CsRbMg2Br6 (P-6m2)

CsRbMg2Br6 was modelled from CsMgCl3 (P63/mmc) by replacing 50% of the Cs by Rb in an ordered pattern, then replacing Cl by Br.

We optimised the atoms and lattice with plane-wave PBE in VASP, keeping the symmetry. We then ran the hybrid HSE06@PBE (GPAW) on the result. For comparison we relaxed it with the machine-learned potential PET-MAD-S 1.6+D3(BJ).

Computing times, on virtual CPUs of a shared server
Method | k-points | One run
PBE (VASP) | 4×4×5 | not given
HSE06@PBE (GPAW) | 3×3×3 | 2.7 min on 4 CPUs
PET-MAD-S 1.6+D3(BJ) | n/a | under 1 s on 1 CPU
One run is the wall time to compute the 10-atom cell from scratch, at fixed geometry with those k-points, plus any analysis of its bands, orbitals and charges, which differs between methods.

The formation energy's elemental references include the Br2 molecule.

data_CsRbMg2Br6
_symmetry_space_group_name_H-M 'P-6m2'
_symmetry_Int_Tables_number 187
_cell_length_a 7.735
_cell_length_b 7.735
_cell_length_c 6.597
_cell_angle_alpha 90
_cell_angle_beta 90
_cell_angle_gamma 120
loop_
_atom_site_label
_atom_site_fract_x
_atom_site_fract_y
_atom_site_fract_z
Mg1 0 0 0.2498
Br1 0.3173 0.1586 0.5
Br2 0.159 0.3179 0
Rb1 0.3333 0.6667 0.5
Cs1 0.6667 0.3333 0

Method | Band gap (eV) | Formation energy (eV/atom) | Volume per atom (Å³) | Harmonic-mean electron mass (m_e)
PBE | 3.92 | −1.729 | 34.18 | 0.323
HSE06@PBE | 5.06 | n/a | n/a | n/a
PET-MAD-S 1.6+D3(BJ) | n/a | −2.068 | 31.25 | n/a

In PBE the gap is direct; the valence edge is mainly Br p; the conduction edge is mainly Br s and Mg s. mBJ in the program VASP has no result, as it failed a test of convergence.

At 0 K, PET-MAD-S 1.6+D3(BJ) finds almost no stiffness against one strain.